Relaxed structures: B3P2Sb

In B3P2Sb, every B atom was replaced by Al or Ga. Each began in the structure of B3P2Sb, and the atoms and the lattice relaxed within its symmetry.

B3P2Sb (Imm2), relaxed in LDA (Quantum ESPRESSO):
{"group": "Imm2", "cell": {"a": 3.327, "b": 9.992, "c": 4.731}, "sites": [["B", "2a", 0, 0, 0.9498], ["B", "4d", 0, 0.3168, 0.0234], ["P", "4d", 0, 0.1698, 0.7525], ["Sb", "2b", 0, 0.5, 0.7482]]}

Al3P2Sb (Imm2), relaxed in LDA (Quantum ESPRESSO):
{"group": "Imm2", "cell": {"a": 3.992, "b": 11.975, "c": 5.644}, "sites": [["Al", "2a", 0, 0, 0.9624], ["Al", "4d", 0, 0.32, 0.0182], ["P", "4d", 0, 0.1697, 0.7489], ["Sb", "2b", 0, 0.5, 0.7534]]}

Ga3P2Sb (Imm2), relaxed in r2SCAN (VASP):
{"group": "Imm2", "cell": {"a": 4.01, "b": 12.028, "c": 5.674}, "sites": [["Ga", "2a", 0, 0, 0.9632], ["Ga", "4d", 0, 0.3205, 0.0176], ["P", "4d", 0, 0.1694, 0.7501], ["Sb", "2b", 0, 0.5, 0.7513]]}

Ga3P2Sb (Imm2), relaxed in LDA (Quantum ESPRESSO):
{"group": "Imm2", "cell": {"a": 3.959, "b": 11.875, "c": 5.601}, "sites": [["Ga", "2a", 0, 0, 0.9632], ["Ga", "4d", 0, 0.3203, 0.0177], ["P", "4d", 0, 0.1694, 0.7497], ["Sb", "2b", 0, 0.5, 0.752]]}
